Relaxed structures: LiNbO2

Films of LiNbO2 with (11-20) faces were cut to different thicknesses. Each has the bulk's composition, and bare surfaces. The in-plane lattice was held at the bulk's, and all atoms relaxed.

The (11-20) surface of LiNbO2 (P63/mmc), 4.4 Å film, relaxed in PBE (Quantum ESPRESSO):
24
Lattice="5.0575 0 0 0 10.53 0 0 0 15.9191" pbc="T T F"
O 1.059 1.212 6.486
O 1.059 4.053 6.486
O 3.999 6.477 6.486
O 3.999 9.318 6.486
Li 2.529 0 6.6
Nb 4.835 2.633 6.607
Li 2.529 5.265 6.6
Nb 0.222 7.898 6.607
Li 0 0 7.96
O 3.609 1.35 7.96
Nb 2 2.633 7.96
O 3.609 3.915 7.96
Li 0 5.265 7.96
O 1.448 6.615 7.96
Nb 3.057 7.898 7.96
O 1.448 9.18 7.96
Li 2.529 0 9.319
Nb 4.835 2.633 9.312
Li 2.529 5.265 9.319
Nb 0.222 7.898 9.312
O 1.059 1.212 9.433
O 1.059 4.053 9.433
O 3.999 6.477 9.433
O 3.999 9.318 9.433

The (11-20) surface of LiNbO2 (P63/mmc), 5.8 Å film, relaxed in PBE (Quantum ESPRESSO):
32
Lattice="5.0575 0 0 0 10.53 0 0 0 17.3786" pbc="T T F"
O 1.022 1.246 6.54
O 1.022 4.019 6.54
O 4.036 6.511 6.54
O 4.036 9.284 6.54
Nb 4.704 2.633 6.641
Nb 0.354 7.898 6.641
Li 2.529 0 6.73
Li 2.529 5.265 6.73
Li 0 0 7.756
Li 0 5.265 7.756
O 3.631 1.326 7.945
Nb 2.005 2.633 7.879
O 3.631 3.939 7.945
O 1.427 6.591 7.945
Nb 3.053 7.898 7.879
O 1.427 9.204 7.945
O 1.102 1.326 9.434
O 1.102 3.939 9.434
O 3.955 6.591 9.434
O 3.955 9.204 9.434
Nb 4.533 2.633 9.499
Nb 0.524 7.898 9.499
Li 2.529 0 9.623
Li 2.529 5.265 9.623
Li 0 0 10.648
Li 0 5.265 10.648
Nb 2.175 2.633 10.737
Nb 2.883 7.898 10.737
O 3.55 1.246 10.839
O 3.55 4.019 10.839
O 1.507 6.511 10.839
O 1.507 9.284 10.839

The (11-20) surface of LiNbO2 (P63/mmc), 7.3 Å film, relaxed in PBE (Quantum ESPRESSO):
40
Lattice="5.0575 0 0 0 10.53 0 0 0 18.8382" pbc="T T F"
O 0.978 1.245 6.53
O 0.978 4.02 6.53
O 4.08 6.51 6.53
O 4.08 9.285 6.53
Nb 4.673 2.633 6.617
Nb 0.384 7.898 6.617
Li 2.529 0 6.666
Li 2.529 5.265 6.666
Li 0 0 7.841
Li 0 5.265 7.841
Nb 1.953 2.633 7.899
Nb 3.104 7.898 7.899
O 3.582 1.322 7.952
O 3.582 3.943 7.952
O 1.475 6.587 7.952
O 1.475 9.208 7.952
Li 2.529 0 9.419
O 1.093 1.341 9.419
Nb 4.437 2.633 9.419
O 1.093 3.924 9.419
Li 2.529 5.265 9.419
O 3.965 6.606 9.419
Nb 0.62 7.898 9.419
O 3.965 9.189 9.419
O 3.582 1.322 10.886
Nb 1.953 2.633 10.939
O 3.582 3.943 10.886
O 1.475 6.587 10.886
Nb 3.104 7.898 10.939
O 1.475 9.208 10.886
Li 0 0 10.997
Li 0 5.265 10.997
Li 2.529 0 12.172
Nb 4.673 2.633 12.221
Li 2.529 5.265 12.172
Nb 0.384 7.898 12.221
O 0.978 1.245 12.308
O 0.978 4.02 12.308
O 4.08 6.51 12.308
O 4.08 9.285 12.308
